Computed properties of Mg2CdZnO4 (Imm2)

Mg2CdZnO4 was derived from Mg2CdZnO4 (P4mm; itself made from Mg3ZnO4 by substitution) by rearranging the Mg and Cd atoms into a pattern of space group Imm2.

Method
PBE: plane-wave DFT (VASP), gave the structure
PBE0@PBE: hybrid DFT (GPAW), at the PBE geometry
MACE-MPA-0: machine-learned potential, relaxed for itself

Computing times, on virtual CPUs of a shared server
Method | k-points | One run
PBE (VASP) | 5×5×5 | not given
PBE0@PBE (GPAW) | 3×3×3 | 16 min on 8 CPUs
MACE-MPA-0 | n/a | under 1 s on 1 CPU
One run is the wall time to compute the 16-atom cell from scratch, at fixed geometry with those k-points, plus any analysis of its bands, orbitals and charges, which differs between methods.

The PBE0@PBE k-mesh misses a band edge, which was reached by a step of 0.65 eV along the PBE bands.

Properties
Property | Method and value
Band gap (eV) | PBE gives 0.66, PBE0@PBE gives 2.77
Formation energy (eV/atom) | PBE gives −1.863, MACE-MPA-0 gives −1.992
Volume per atom (Å³) | PBE gives 10.95, MACE-MPA-0 gives 10.93
Bulk modulus (GPa) | MACE-MPA-0 gives 144
Harmonic-mean electron mass (m_e) | PBE gives 0.217

In PBE the gap is indirect; the valence edge is mainly O p; the conduction edge is mainly O s, Cd s and Zn s.

Stability
At 0 K, MACE-MPA-0 finds no imaginary vibration in a supercell of 64 atoms.

Structure
data_Mg2CdZnO4
_symmetry_space_group_name_H-M 'Imm2'
_symmetry_Int_Tables_number 44
_cell_length_a 4.446
_cell_length_b 4.471
_cell_length_c 17.629
_cell_angle_alpha 90
_cell_angle_beta 90
_cell_angle_gamma 90
loop_
_atom_site_label
_atom_site_fract_x
_atom_site_fract_y
_atom_site_fract_z
O1 0 0 0.8699
O2 0 0 0.3861
O3 0 0.5 0.0088
O4 0 0.5 0.499
O5 0 0 0.6264
O6 0 0 0.1173
O7 0 0.5 0.2509
O8 0.5 0 0.238
Mg1 0 0.5 0.1243
Mg2 0.5 0 0.1197
Mg3 0 0 0.7466
Cd1 0 0 0.2498
Zn1 0 0 0.5054
Zn2 0 0 0.0013
Mg4 0 0.5 0.3794
Cd2 0.5 0 0.3771